Relaxed structures: Ti3Sb

Films of Ti3Sb were cut with (100) or (101) faces. Each has the bulk's composition, and bare surfaces. The in-plane lattice was held at the bulk's, and all atoms relaxed.

Ti3Sb (I4/mcm), relaxed in r2SCAN:
{"group": "I4/mcm", "cell": {"a": 10.536, "c": 5.242}, "sites": [["Sb", "8h", 0.1622, 0.3378, 0.5], ["Ti", "4a", 0, 0, 0.25], ["Ti", "4b", 0, 0.5, 0.25], ["Ti", "16k", 0.0763, 0.2159, 0]]}

Ti3Sb (I4/mcm), relaxed in PBEsol:
{"group": "I4/mcm", "cell": {"a": 10.445, "c": 5.174}, "sites": [["Sb", "8h", 0.1628, 0.3372, 0.5], ["Ti", "4a", 0, 0, 0.25], ["Ti", "4b", 0, 0.5, 0.25], ["Ti", "16k", 0.076, 0.2169, 0]]}

The (100) surface of Ti3Sb (I4/mcm), 10.4 Å film, relaxed in r2SCAN:
32
Lattice="10.5363 0 0 0 5.2421 0 0 0 22.7532" pbc="T T F"
Ti 6.073 0 6.869
Sb 8.785 0 6.938
Sb 1.751 2.621 6.938
Ti 4.464 2.621 6.869
Ti 3.034 0 7.877
Ti 7.503 2.621 7.877
Ti 0 1.311 8.674
Ti 0 3.932 8.674
Ti 5.268 1.311 8.879
Ti 5.268 3.932 8.879
Ti 7.556 0 9.571
Ti 2.98 2.621 9.571
Sb 1.723 0 10.386
Sb 8.813 2.621 10.386
Ti 4.448 0 11.128
Ti 6.089 2.621 11.128
Ti 9.716 0 11.625
Ti 0.821 2.621 11.625
Sb 6.991 0 12.367
Sb 3.545 2.621 12.367
Ti 2.288 0 13.183
Ti 8.248 2.621 13.183
Ti 0 1.311 13.874
Ti 0 3.932 13.874
Ti 5.268 1.311 14.079
Ti 5.268 3.932 14.079
Ti 8.302 0 14.877
Ti 2.234 2.621 14.877
Sb 3.517 0 15.815
Sb 7.019 2.621 15.815
Ti 0.805 0 15.884
Ti 9.732 2.621 15.884

The (100) surface of Ti3Sb (I4/mcm), 10.4 Å film, relaxed in PBEsol:
32
Lattice="10.4454 0 0 0 5.1735 0 0 0 22.7532" pbc="T T F"
Ti 5.998 0 6.914
Ti 4.447 2.587 6.914
Sb 8.698 0 6.975
Sb 1.747 2.587 6.975
Ti 2.989 0 7.894
Ti 7.456 2.587 7.894
Ti 0 1.293 8.695
Ti 0 3.88 8.695
Ti 5.223 1.293 8.923
Ti 5.223 3.88 8.923
Ti 7.506 0 9.59
Ti 2.94 2.587 9.59
Sb 1.72 0 10.394
Sb 8.725 2.587 10.394
Ti 4.415 0 11.143
Ti 6.03 2.587 11.143
Ti 9.638 0 11.61
Ti 0.807 2.587 11.61
Sb 6.943 0 12.36
Sb 3.503 2.587 12.36
Ti 2.283 0 13.163
Ti 8.162 2.587 13.163
Ti 0 1.293 13.83
Ti 0 3.88 13.83
Ti 5.223 1.293 14.058
Ti 5.223 3.88 14.058
Ti 8.212 0 14.859
Ti 2.234 2.587 14.859
Ti 0.775 0 15.839
Sb 3.475 0 15.778
Sb 6.97 2.587 15.778
Ti 9.67 2.587 15.839

The (101) surface of Ti3Sb (I4/mcm), 9.3 Å film, relaxed in r2SCAN:
32
Lattice="7.8979 -0.0034 0 -0.8664 7.8502 0 0 0 21.5681" pbc="T T F"
Ti 5.949 5.584 6.801
Sb 3.479 1.576 6.91
Ti 7.493 0.223 7.123
Ti 3.427 4.374 7.236
Ti 1.257 6.957 7.381
Sb 0.443 4.272 7.473
Ti 5.925 2.814 7.66
Ti 4.101 7.286 8.111
Ti 1.168 1.862 8.765
Ti -0.715 6.647 9.323
Sb 4.892 4.959 9.425
Ti 6.601 1.12 9.514
Ti 2.177 5.117 9.47
Ti 4.129 2.282 9.806
Sb 1.769 7.749 10.162
Ti 7.143 3.642 10.365
Ti 4.334 7.296 11.203
Sb 1.81 3.192 11.406
Ti 0.316 0.809 11.763
Ti 5.742 1.967 12.054
Ti 1.401 5.824 12.098
Sb 6.584 5.979 12.144
Ti 4.294 4.294 12.246
Ti 3.277 1.229 12.803
Ti 7.375 3.652 13.458
Ti 6.417 0.273 13.908
Sb 3.135 6.669 14.096
Ti 2.322 3.984 14.187
Ti 0.151 6.567 14.332
Ti 4.85 2.864 14.445
Sb 0.966 1.515 14.658
Ti 5.527 5.354 14.767

The (101) surface of Ti3Sb (I4/mcm), 9.3 Å film, relaxed in PBEsol:
32
Lattice="7.8259 0.0001 0 -0.8551 7.779 0 0 0 21.5681" pbc="T T F"
Ti 5.87 5.515 6.854
Sb 3.429 1.568 6.952
Ti 7.439 0.239 7.155
Ti 3.372 4.336 7.283
Ti 1.257 6.882 7.424
Sb 0.43 4.222 7.498
Ti 5.866 2.771 7.687
Ti 4.087 7.235 8.131
Ti 1.145 1.85 8.79
Ti -0.699 6.578 9.335
Sb 4.843 4.925 9.449
Ti 6.54 1.106 9.542
Ti 2.143 5.07 9.489
Ti 4.089 2.272 9.801
Sb 1.76 7.693 10.161
Ti 7.092 3.621 10.345
Ti 4.284 7.223 11.223
Sb 1.791 3.151 11.407
Ti 0.317 0.793 11.767
Ti 5.691 1.959 12.027
Ti 1.407 5.774 12.079
Sb 6.534 5.919 12.119
Ti 4.249 4.266 12.233
Ti 3.26 1.215 12.778
Ti 7.29 3.609 13.437
Ti 6.365 0.295 13.882
Ti 2.294 3.962 14.144
Sb 3.12 6.623 14.07
Ti 0.178 6.508 14.285
Ti 4.792 2.827 14.413
Sb 0.976 1.497 14.617
Ti 5.507 5.329 14.714
